Computed properties of Si5Te6 (C2/m)

This crystal was derived from Sn5Se6 (C2/m) by replacing Sn by Si, then replacing Se by Te.

We optimised the atoms and lattice with plane-wave r2SCAN in VASP, keeping the symmetry. For comparison we relaxed it with PBEsol (VASP).

Computing times, on virtual CPUs of a shared AMD EPYC server
Method | k-points | One run
r2SCAN (VASP) | 6×6×5 | 6.2 min on 2 CPUs
PBEsol (VASP) | 6×6×5 | 3.2 min on 1 CPU
r2SCAN-L (VASP) | 6×6×5 | 3.6 min on 2 CPUs
HSE06 (VASP) | 6×6×6 | 26 min on 16 CPUs
One run is the wall time to compute the 11-atom cell from scratch, at fixed geometry with those k-points, plus any analysis of its bands, orbitals and charges, which differs between methods. HSE06 (VASP) takes its exact exchange from every second k-point along each axis.

The density of states is a broadened average over interpolated bands, and can be 20% or more from the value at the Fermi level itself.

Property | r2SCAN | PBEsol
Formation energy (eV/atom) | 0.199 | 0.091
Volume per atom (Å³) | 25.32 | 24.35
Density of states within 0.4 eV of E_F (states/eV per atom) | 0.38 | 0.39

It has no band gap in r2SCAN, and the states at the Fermi level are mainly Te p and Si s. It has none in HSE06 either. The machine-learned potential SevenNet-0 has no result, as it relaxes the parent to another structure.

In r2SCAN it is unstable against its elements.

The crystal is monoclinic (C2/m). Its primitive cell in fractional coordinates:
a, b, c = 7.003, 7.003, 6.983 Å; α, β, γ = 99.63°, 99.63°, 120.3°
Te 0.2446 0.2446 0.7531
Te 0.7554 0.7554 0.2469
Te 0.081 0.4172 0.2502
Te 0.919 0.5828 0.7498
Te 0.5828 0.919 0.7498
Te 0.4172 0.081 0.2502
Si 0 0 0
Si 0.6778 0.3222 0
Si 0.3222 0.6778 0
Si 0.8399 0.1601 0.5
Si 0.1601 0.8399 0.5